Relaxed structures: Sc3Pd12Sb

One point defect at a time was put into Sc3Pd12Sb: Sc vacancy (site 1 of 2); Pd vacancy (site 1 of 5); Pd vacancy (site 5 of 5). The perfect cell has 32 atoms. Its lattice was held, and the atoms relaxed.

Sc3Pd12Sb (P4/mmm), relaxed in r2SCAN:
{"group": "P4/mmm", "cell": {"a": 3.988, "c": 15.903}, "sites": [["Pd", "1c", 0.5, 0.5, 0], ["Pd", "1d", 0.5, 0.5, 0.5], ["Pd", "2h", 0.5, 0.5, 0.2508], ["Pd", "4i", 0, 0.5, 0.1247], ["Pd", "4i", 0, 0.5, 0.3743], ["Sb", "1b", 0, 0, 0.5], ["Sc", "1a", 0, 0, 0], ["Sc", "2g", 0, 0, 0.2459]]}

Sc3Pd12Sb (P4/mmm), relaxed in PBEsol:
{"group": "P4/mmm", "cell": {"a": 3.957, "c": 15.775}, "sites": [["Pd", "1c", 0.5, 0.5, 0], ["Pd", "1d", 0.5, 0.5, 0.5], ["Pd", "2h", 0.5, 0.5, 0.2507], ["Pd", "4i", 0, 0.5, 0.1246], ["Pd", "4i", 0, 0.5, 0.3742], ["Sb", "1b", 0, 0, 0.5], ["Sc", "1a", 0, 0, 0], ["Sc", "2g", 0, 0, 0.2459]]}

A neutral Sc vacancy (site 1 of 2) in Sc3Pd12Sb (P4/mmm), 32-atom cell, relaxed in r2SCAN:
{"group": "I4/mmm", "cell": {"a": 5.64, "c": 31.805}, "sites": [["Pd", "4c", 0, 0.5, 0], ["Pd", "4d", 0, 0.5, 0.25], ["Pd", "8g", 0, 0.5, 0.124], ["Pd", "16m", 0.2462, 0.2462, 0.0605], ["Pd", "16m", 0.2495, 0.2495, 0.3137], ["Sb", "4e", 0, 0, 0.2495], ["Sc", "2b", 0, 0, 0.5], ["Sc", "4e", 0, 0, 0.1231], ["Sc", "4e", 0, 0, 0.381]]}

A neutral Sc vacancy (site 1 of 2) in Sc3Pd12Sb (P4/mmm), 32-atom cell, relaxed in PBEsol:
{"group": "I4/mmm", "cell": {"a": 5.596, "c": 31.55}, "sites": [["Pd", "4c", 0, 0.5, 0], ["Pd", "4d", 0, 0.5, 0.25], ["Pd", "8g", 0, 0.5, 0.1239], ["Pd", "16m", 0.2463, 0.2463, 0.0602], ["Pd", "16m", 0.2497, 0.2497, 0.3137], ["Sb", "4e", 0, 0, 0.2498], ["Sc", "2b", 0, 0, 0.5], ["Sc", "4e", 0, 0, 0.1226], ["Sc", "4e", 0, 0, 0.3808]]}

A neutral Pd vacancy (site 1 of 5) in Sc3Pd12Sb (P4/mmm), 32-atom cell, relaxed in r2SCAN:
{"group": "I4/mmm", "cell": {"a": 5.64, "c": 31.805}, "sites": [["Pd", "2b", 0, 0, 0.5], ["Pd", "4e", 0, 0, 0.1243], ["Pd", "4e", 0, 0, 0.2499], ["Pd", "4e", 0, 0, 0.3755], ["Pd", "16m", 0.2474, 0.2474, 0.0609], ["Pd", "16m", 0.25, 0.25, 0.3134], ["Sb", "4d", 0, 0.5, 0.25], ["Sc", "4c", 0, 0.5, 0], ["Sc", "8g", 0, 0.5, 0.1225]]}

A neutral Pd vacancy (site 1 of 5) in Sc3Pd12Sb (P4/mmm), 32-atom cell, relaxed in PBEsol:
{"group": "I4/mmm", "cell": {"a": 5.596, "c": 31.55}, "sites": [["Pd", "2b", 0, 0, 0.5], ["Pd", "4e", 0, 0, 0.1244], ["Pd", "4e", 0, 0, 0.2499], ["Pd", "4e", 0, 0, 0.3754], ["Pd", "16m", 0.2476, 0.2476, 0.061], ["Pd", "16m", 0.25, 0.25, 0.3133], ["Sb", "4d", 0, 0.5, 0.25], ["Sc", "4c", 0, 0.5, 0], ["Sc", "8g", 0, 0.5, 0.1226]]}

A neutral Pd vacancy (site 5 of 5) in Sc3Pd12Sb (P4/mmm), 32-atom cell, relaxed in r2SCAN:
31
Lattice="-3.9883 3.9883 0 -3.9883 -3.9883 0 3.9883 0 15.9027" pbc="T T T"
Pd -1.993 -1.994 0.018
Sc -3.988 0.004 0.01
Pd -1.995 1.994 0.018
Sc -3.988 3.984 0.01
Pd -3.988 -1.994 2.022
Pd -5.982 0 2.018
Pd -1.994 0 2.018
Pd -3.988 1.994 2.016
Sc -3.988 -0.037 3.947
Sc 0 0.037 3.947
Pd -1.993 -1.994 4.027
Pd -1.995 1.994 4.027
Pd -5.982 0 5.942
Pd -1.994 0 5.942
Pd -3.988 1.994 6.008
Pd -2.176 -1.994 7.884
Sb -3.988 0.024 7.927
Sb 0 -0.024 7.927
Pd -1.812 1.994 7.884
Pd 0 -1.994 9.832
Pd -1.994 0 9.902
Pd 1.994 0 9.902
Pd 0 1.994 10.012
Pd -1.957 -1.994 11.893
Pd -2.032 1.994 11.893
Sc -3.988 -0.005 11.987
Sc 0 0.005 11.987
Pd 0 -1.994 13.933
Pd -1.994 0 13.921
Pd 1.994 0 13.921
Pd 0 1.994 13.91

A neutral Pd vacancy (site 5 of 5) in Sc3Pd12Sb (P4/mmm), 32-atom cell, relaxed in PBEsol:
31
Lattice="-3.9573 3.9573 0 -3.9573 -3.9573 0 3.9573 0 15.7752" pbc="T T T"
Pd -1.978 -1.979 0.017
Sc -3.957 0.004 0.01
Pd -1.979 1.979 0.017
Sc -3.957 3.953 0.01
Pd -3.957 -1.979 2.004
Pd -5.936 0 2.001
Pd -1.979 0 2.001
Pd -3.957 1.979 1.999
Sc -3.957 -0.039 3.92
Sc 0 0.039 3.92
Pd -1.975 -1.979 3.992
Pd -1.983 1.979 3.992
Pd -5.936 0 5.9
Pd -1.979 0 5.9
Pd -3.957 1.979 5.945
Pd -2.11 -1.979 7.833
Pd -1.847 1.979 7.833
Sb -3.957 0.006 7.857
Sb 0 -0.006 7.857
Pd 0 -1.979 9.774
Pd -1.979 0 9.828
Pd 1.979 0 9.828
Pd 0 1.979 9.906
Pd -1.953 -1.979 11.798
Pd -2.004 1.979 11.798
Sc -3.957 -0.001 11.886
Sc 0 0.001 11.886
Pd 0 -1.979 13.818
Pd -1.979 0 13.809
Pd 1.979 0 13.809
Pd 0 1.979 13.8
